Relaxed structures: Ge2SbGaTe5

One point defect at a time was put into Ge2SbGaTe5: Te-on-Ga antisite; Te vacancy (next to 3 Ga). The perfect cell has 36 atoms. Its lattice was held, and the atoms relaxed.

A neutral Te-on-Ga antisite in Ge2SbGaTe5 (P3m1), 36-atom cell, relaxed in rev-vdW-DF2 (VASP):
{"group": "P3m1", "cell": {"a": 8.389, "c": 16.767}, "sites": [["Ga", "3d", 0.3368, 0.1684, 0.3227], ["Ge", "1a", 0, 0, 0.8962], ["Ge", "1c", "2/3", "1/3", 0.1029], ["Ge", "3d", 0.0024, 0.5012, 0.9026], ["Ge", "3d", 0.1655, 0.331, 0.1107], ["Sb", "1b", "1/3", "2/3", 0.6735], ["Sb", "3d", 0.3358, 0.1679, 0.6775], ["Te", "1a", 0, 0, 0.21], ["Te", "1a", 0, 0, 0.571], ["Te", "1b", "1/3", "2/3", 0.004], ["Te", "1b", "1/3", "2/3", 0.3226], ["Te", "1c", "2/3", "1/3", 0.4075], ["Te", "1c", "2/3", "1/3", 0.7991], ["Te", "3d", 0.1583, 0.3166, 0.4141], ["Te", "3d", 0.1674, 0.3348, 0.7982], ["Te", "3d", 0.3312, 0.1656, 0.0022], ["Te", "3d", 0.501, 0.0021, 0.5703], ["Te", "3d", 0.5048, 0.0096, 0.2061]]}

A neutral Te vacancy (next to 3 Ga) in Ge2SbGaTe5 (P3m1), 36-atom cell, relaxed in rev-vdW-DF2 (VASP):
{"group": "P3m1", "cell": {"a": 8.389, "c": 16.767}, "sites": [["Ga", "1c", "2/3", "1/3", 0.331], ["Ga", "3d", 0.1836, 0.3673, 0.313], ["Ge", "1a", 0, 0, 0.1164], ["Ge", "1b", "1/3", "2/3", 0.9065], ["Ge", "3d", 0.3276, 0.1638, 0.899], ["Ge", "3d", 0.5066, 0.0132, 0.1075], ["Sb", "1c", "2/3", "1/3", 0.6758], ["Sb", "3d", 0.1677, 0.3354, 0.6747], ["Te", "1a", 0, 0, 0.7998], ["Te", "1b", "1/3", "2/3", 0.2067], ["Te", "1b", "1/3", "2/3", 0.5691], ["Te", "1c", "2/3", "1/3", 0.0049], ["Te", "3d", 0.0015, 0.5007, 0.411], ["Te", "3d", 0.1667, 0.3335, 0.0064], ["Te", "3d", 0.3279, 0.1639, 0.5694], ["Te", "3d", 0.3306, 0.1653, 0.2141], ["Te", "3d", 0.5008, 0.0015, 0.7996]]}
